Relaxed structures: La2AuGa7

One point defect at a time was put into La2AuGa7: La interstitial; He interstitial; C interstitial. The perfect cell has 30 atoms. Its lattice was held, and the atoms relaxed.

A neutral La interstitial in La2AuGa7 (P-4m2), 30-atom cell, relaxed in r2SCAN:
31
Lattice="4.4048 -4.4048 0 4.4048 8.8096 0 0 0 10.4883" pbc="T T T"
Ga 2.309 0.69 1.091
Ga 2.177 3.401 1.106
La 6.077 6.568 1.125
Ga 7.021 3.68 1.404
Ga 3.168 5.576 1.512
La 4.553 2.11 2.658
La 4.512 -2.428 2.772
Ga 2.217 -0.075 3.729
Ga 2.174 4.31 3.739
Ga 6.458 4.426 3.925
La 4.295 6.672 3.867
Ga 4.348 -0.128 5.191
Ga 2.054 2.119 5.208
Ga 4.233 4.104 5.334
Ga 2.397 -2.202 5.373
Ga 6.222 2.131 5.4
Ga 4.229 -4.147 5.474
Ga 4.114 1.996 6.703
Ga 4.229 6.531 6.762
Ga 4.39 -2.122 6.946
La 1.941 -0.128 7.709
La 6.498 0.006 7.743
La 6.335 4.269 7.822
Ga 3.276 -2.27 9.231
Ga 3.771 2.002 9.152
Ga 4.087 6.537 9.256
Ga 1.292 2.159 9.595
Ga 6.029 1.948 10.159
Au 4.425 -4.324 10.359
Au 4.531 4.143 10.374
Au 4.378 -0.175 10.464

A neutral La interstitial in La2AuGa7 (P-4m2), 30-atom cell, relaxed in PBEsol:
31
Lattice="4.3583 -4.3583 0 4.3583 8.7165 0 0 0 10.4385" pbc="T T T"
Ga 2.26 0.698 1.021
Ga 2.166 3.334 0.972
La 5.96 6.529 1.276
Ga 6.943 3.651 1.412
Ga 3.106 5.491 1.541
La 4.466 2.112 2.632
La 4.461 -2.391 2.727
Ga 2.213 -0.062 3.68
Ga 2.138 4.271 3.703
Ga 6.387 4.395 3.897
La 4.238 6.617 3.866
Ga 4.32 -0.158 5.198
Ga 2.02 2.105 5.19
Ga 4.194 4.063 5.308
Ga 4.24 -4.063 5.445
Ga 2.394 -2.164 5.353
Ga 6.149 2.088 5.36
Ga 4.076 1.976 6.71
Ga 4.249 6.461 6.733
Ga 4.325 -2.117 7.048
La 1.968 -0.123 7.658
La 6.474 0.015 7.687
La 6.318 4.186 7.736
Ga 3.703 2.005 9.156
Ga 4.162 6.446 9.216
Ga 3.041 -2.278 9.308
Ga 1.18 2.139 9.407
Ga 6.015 1.911 10.066
Au 4.363 -4.286 10.285
Au 4.316 -0.186 10.383
Au 4.545 4.109 10.351

A neutral He interstitial in La2AuGa7 (P-4m2), 30-atom cell, relaxed in r2SCAN:
31
Lattice="4.4048 -4.4048 0 4.4048 8.8096 0 0 0 10.4883" pbc="T T T"
Ga 6.419 6.533 -0.001
Ga 2.36 -0.058 1.332
Ga 6.799 4.331 1.369
Ga 2.448 4.366 1.352
La 4.429 -2.371 2.608
He 4.565 -0.07 2.635
La 4.426 2.23 2.604
La 4.446 6.542 2.621
Ga 6.617 4.331 3.842
Ga 2.187 -0.076 3.858
Ga 2.303 4.341 3.904
Ga 6.592 6.532 5.247
Ga 4.4 -0.07 5.297
Ga 2.188 2.122 5.259
Ga 6.59 2.143 5.254
Ga 4.446 4.335 5.279
Ga 4.393 8.736 5.251
Ga 4.386 6.544 6.648
Ga 4.377 -2.282 6.65
Ga 4.386 2.13 6.665
La 2.144 -0.074 7.873
La 6.561 -0.072 7.857
La 6.553 4.327 7.876
Ga 4.164 -2.294 9.119
Ga 4.163 2.13 9.133
Ga 4.175 6.526 9.122
Au 4.612 -0.083 10.402
Au 4.621 4.328 10.448
Au 0.181 -0.085 10.454
Ga 6.417 2.134 10.48
Ga 1.997 2.161 10.485

A neutral He interstitial in La2AuGa7 (P-4m2), 30-atom cell, relaxed in PBEsol:
31
Lattice="4.3583 -4.3583 0 4.3583 8.7165 0 0 0 10.4385" pbc="T T T"
Ga 6.359 6.461 0.001
Ga 2.325 -0.06 1.331
Ga 2.406 4.316 1.357
Ga 6.718 4.28 1.367
La 4.384 -2.338 2.6
He 4.499 -0.068 2.634
La 4.384 2.197 2.598
La 4.399 6.473 2.613
Ga 2.159 -0.075 3.83
Ga 6.545 4.287 3.813
Ga 2.276 4.293 3.874
Ga 2.171 2.099 5.234
Ga 6.526 2.122 5.229
Ga 6.528 6.463 5.222
Ga 4.346 8.644 5.225
Ga 4.358 -0.071 5.265
Ga 4.401 4.289 5.253
Ga 4.34 -2.257 6.625
Ga 4.347 2.106 6.639
Ga 4.348 6.475 6.623
La 2.127 -0.072 7.828
La 6.493 -0.072 7.816
La 6.487 4.283 7.833
Ga 4.128 -2.263 9.066
Ga 4.127 2.107 9.079
Ga 4.14 6.459 9.068
Au 0.162 -0.08 10.404
Au 4.545 -0.079 10.368
Ga 1.986 2.136 10.435
Ga 6.359 2.109 10.429
Au 4.553 4.283 10.403

A neutral C interstitial in La2AuGa7 (P-4m2), 30-atom cell, relaxed in r2SCAN:
31
Lattice="4.4048 -4.4048 0 4.4048 8.8096 0 0 0 10.4883" pbc="T T T"
Ga 2.315 0.103 1.234
Ga 6.62 4.313 1.228
Ga 2.252 4.402 1.456
La 4.423 -2.234 2.566
La 4.421 2.207 2.596
La 4.397 6.644 2.579
C 2.207 -2.196 3.615
Ga 2.224 -0.135 3.727
Ga 6.585 4.549 3.725
Ga 6.601 -0.002 3.924
Ga 4.364 0.013 5.24
Ga 2.228 2.128 5.188
Ga 6.58 2.28 5.186
Ga 4.434 4.4 5.236
Ga 8.801 4.412 5.225
Ga 6.607 6.605 5.573
Ga 4.492 -2.207 6.633
Ga 4.406 2.209 6.587
Ga 4.315 6.623 6.624
La 6.598 0.004 7.828
La 2.196 0.012 7.917
La 6.586 4.403 7.926
Ga 4.349 -2.2 9.087
Ga 4.349 2.209 9.055
Ga 4.333 6.612 9.077
Au 0.07 0 10.445
Au 4.563 0.002 10.429
Ga 6.542 2.092 10.437
Ga 2.182 2.315 10.433
Au 4.362 4.415 10.447
Ga 6.55 6.615 10.448
